Relaxed structures: MgZnO2

Biaxial strain was applied to MgZnO2 in the (001) plane. Positive strain is tensile. The atoms and the rest of the lattice relaxed, so that the only stress is the imposed one.

MgZnO2 (P-4m2), -1.5% biaxial strain in the (001) plane, relaxed in PBE (VASP):
{"group": "P-4m2", "cell": {"a": 3.235, "c": 4.651}, "sites": [["Mg", "1c", 0.5, 0.5, 0.5], ["O", "2g", 0, 0.5, 0.2551], ["Zn", "1a", 0, 0, 0]]}

MgZnO2 (P-4m2), -0.75% biaxial strain in the (001) plane, relaxed in PBE (VASP):
{"group": "P-4m2", "cell": {"a": 3.259, "c": 4.602}, "sites": [["Mg", "1c", 0.5, 0.5, 0.5], ["O", "2g", 0, 0.5, 0.2551], ["Zn", "1a", 0, 0, 0]]}

MgZnO2 (P-4m2), +0.75% biaxial strain in the (001) plane, relaxed in PBE (VASP):
{"group": "P-4m2", "cell": {"a": 3.309, "c": 4.497}, "sites": [["Mg", "1c", 0.5, 0.5, 0.5], ["O", "2g", 0, 0.5, 0.255], ["Zn", "1a", 0, 0, 0]]}

MgZnO2 (P-4m2), +1.5% biaxial strain in the (001) plane, relaxed in PBE (VASP):
{"group": "P-4m2", "cell": {"a": 3.333, "c": 4.443}, "sites": [["Mg", "1c", 0.5, 0.5, 0.5], ["O", "2g", 0, 0.5, 0.255], ["Zn", "1a", 0, 0, 0]]}

MgZnO2 (P-4m2), +1.5% biaxial strain in the (001) plane, other dimensions held, relaxed in PBE (VASP):
{"group": "P-4m2", "cell": {"a": 3.333, "c": 4.55}, "sites": [["Mg", "1c", 0.5, 0.5, 0.5], ["O", "2g", 0, 0.5, 0.2548], ["Zn", "1a", 0, 0, 0]]}
